Relaxed structures: Pt7Ag5

One point defect at a time was put into Pt7Ag5: Pt-on-Ag antisite (next to 8 Ag and 4 Pt); Ag-on-Pt antisite (next to 5 Ag and 7 Pt); Pt vacancy (next to 7 Ag and 5 Pt). The perfect cell has 24 atoms. Its lattice was held, and the atoms relaxed.

A neutral Pt-on-Ag antisite (next to 8 Ag and 4 Pt) in Pt7Ag5 (P2/m), 24-atom cell, relaxed in r2SCAN:
{"group": "C2/m", "cell": {"a": 12.608, "b": 8.005, "c": 8.48, "beta": 116.62}, "sites": [["Ag", "2c", 0, 0, 0.5], ["Ag", "8j", 0.1249, 0.2488, 0.4168], ["Ag", "8j", 0.1254, 0.2493, 0.7487], ["Pt", "2d", 0, 0.5, 0.5], ["Pt", "4i", 0.0002, 0, 0.8397], ["Pt", "4i", 0.0028, 0.5, 0.8394], ["Pt", "4i", 0.2428, 0.5, 0.3265], ["Pt", "4i", 0.2481, 0, 0.3314], ["Pt", "4i", 0.2498, 0, 0.9992], ["Pt", "8j", 0.1243, 0.249, 0.0816]]}

A neutral Pt-on-Ag antisite (next to 8 Ag and 4 Pt) in Pt7Ag5 (P2/m), 24-atom cell, relaxed in PBEsol:
{"group": "C2/m", "cell": {"a": 12.519, "b": 7.927, "c": 8.413, "beta": 116.63}, "sites": [["Ag", "2c", 0, 0, 0.5], ["Ag", "8j", 0.125, 0.249, 0.4169], ["Ag", "8j", 0.1253, 0.2495, 0.7488], ["Pt", "2d", 0, 0.5, 0.5], ["Pt", "4i", 0.0002, 0, 0.8389], ["Pt", "4i", 0.0026, 0.5, 0.8386], ["Pt", "4i", 0.2437, 0.5, 0.3274], ["Pt", "4i", 0.248, 0, 0.3311], ["Pt", "4i", 0.2496, 0, 0.999], ["Pt", "8j", 0.1243, 0.2494, 0.0818]]}

A neutral Ag-on-Pt antisite (next to 5 Ag and 7 Pt) in Pt7Ag5 (P2/m), 24-atom cell, relaxed in r2SCAN:
24
Lattice="-6.304 4.0023 -0.0023 -6.304 -4.0023 -0.0023 3.7964 0 7.5827" pbc="T T T"
Pt -6.29 0 0.032
Pt -0.005 0 0.015
Pt -4.404 -2.011 0.628
Pt -4.404 2.011 0.628
Pt -8.848 0 1.205
Pt -2.528 0 1.158
Ag -6.911 -2 1.903
Ag -6.911 2 1.903
Pt -11.293 0 2.544
Pt -4.953 0 2.474
Ag -3.139 -2.004 3.158
Ag -3.139 2.004 3.158
Ag -7.554 0 3.781
Ag -1.274 0 3.753
Ag -5.657 -1.98 4.42
Ag -5.657 1.98 4.42
Pt -3.812 0 5.105
Pt 2.481 0 5.112
Ag -1.903 -2.009 5.686
Ag -1.903 2.009 5.686
Ag -0.034 0 6.284
Pt -6.299 0 6.37
Pt -4.397 -1.987 6.969
Pt -4.397 1.987 6.969

A neutral Ag-on-Pt antisite (next to 5 Ag and 7 Pt) in Pt7Ag5 (P2/m), 24-atom cell, relaxed in PBEsol:
24
Lattice="-6.2596 3.9633 -0.0018 -6.2596 -3.9633 -0.0018 3.7691 0 7.5215" pbc="T T T"
Pt -6.25 0 0.027
Pt -0.006 0 0.012
Pt -4.375 -1.99 0.623
Pt -4.375 1.99 0.623
Pt -8.78 0 1.204
Pt -2.51 0 1.164
Ag -6.865 -1.981 1.887
Ag -6.865 1.981 1.887
Pt -11.217 0 2.516
Pt -4.928 0 2.46
Ag -3.118 -1.984 3.132
Ag -3.118 1.984 3.132
Ag -1.263 0 3.728
Ag -7.5 0 3.754
Ag -5.618 -1.965 4.385
Ag -5.618 1.965 4.385
Pt -3.784 0 5.058
Pt 2.47 0 5.063
Ag -1.887 -1.988 5.64
Ag -1.887 1.988 5.64
Ag -0.028 0 6.238
Pt -6.253 0 6.316
Pt -4.367 -1.97 6.911
Pt -4.367 1.97 6.911

A neutral Pt vacancy (next to 7 Ag and 5 Pt) in Pt7Ag5 (P2/m), 24-atom cell, relaxed in r2SCAN:
23
Lattice="-6.304 4.0023 -0.0023 -6.304 -4.0023 -0.0023 3.7964 0 7.5827" pbc="T T T"
Pt -12.544 0 0.048
Pt -6.273 0 0.011
Pt -4.394 -2.022 0.622
Pt -4.394 2.022 0.622
Pt -8.859 0 1.181
Pt -2.499 0 1.197
Ag -6.873 -2.03 1.911
Ag -6.873 2.03 1.911
Pt -4.949 0 2.489
Ag -3.208 -2.106 3.134
Ag -3.208 2.106 3.134
Ag -7.539 0 3.766
Ag -1.316 0 3.76
Ag -5.66 -2.05 4.412
Ag -5.66 2.05 4.412
Pt -3.873 0 5.091
Pt 2.491 0 5.177
Ag -1.907 -1.995 5.662
Ag -1.907 1.995 5.662
Pt -0.002 0 6.325
Pt -6.32 0 6.371
Pt -4.394 -1.995 6.984
Pt -4.394 1.995 6.984

A neutral Pt vacancy (next to 7 Ag and 5 Pt) in Pt7Ag5 (P2/m), 24-atom cell, relaxed in PBEsol:
23
Lattice="-6.2596 3.9633 -0.0018 -6.2596 -3.9633 -0.0018 3.7691 0 7.5215" pbc="T T T"
Pt -12.466 0 0.041
Pt -6.238 0 0.009
Pt -4.367 -2.003 0.62
Pt -4.367 2.003 0.62
Pt -8.796 0 1.187
Pt -2.484 0 1.2
Ag -6.83 -2.011 1.894
Ag -6.83 2.011 1.894
Pt -4.926 0 2.47
Ag -3.179 -2.071 3.11
Ag -3.179 2.071 3.11
Ag -7.488 0 3.738
Ag -1.294 0 3.736
Ag -5.619 -2.027 4.375
Ag -5.619 2.027 4.375
Pt -3.835 0 5.044
Pt 2.479 0 5.116
Ag -1.89 -1.976 5.62
Ag -1.89 1.976 5.62
Pt -6.272 0 6.317
Pt 0.002 0 6.28
Pt -4.369 -1.976 6.924
Pt -4.369 1.976 6.924
